Relaxed structures: BeGeN2

In BeGeN2, every Ge atom was replaced by Si, Ti or Pb. Each began in the structure of BeGeN2, and the atoms and the lattice relaxed within its symmetry.

BeSiN2 (P-6m2), unstable to distortion according to a learned potential, relaxed in PBE+D3(BJ) (VASP):
{"group": "P-6m2", "cell": {"a": 2.912, "c": 5.105}, "sites": [["Be", "1a", 0, 0, 0], ["N", "1d", "1/3", "2/3", 0.5], ["N", "1e", "2/3", "1/3", 0], ["Si", "1b", 0, 0, 0.5]]}

BePbN2 (P-6m2), held on the lattice of BeGeN2, relaxed in PBE+D3(BJ) (VASP) (doubtful):
{"group": "P-6m2", "cell": {"a": 3.046, "c": 5.234}, "sites": [["Be", "1a", 0, 0, 0], ["N", "1d", "1/3", "2/3", 0.5], ["N", "1e", "2/3", "1/3", 0], ["Pb", "1b", 0, 0, 0.5]]}
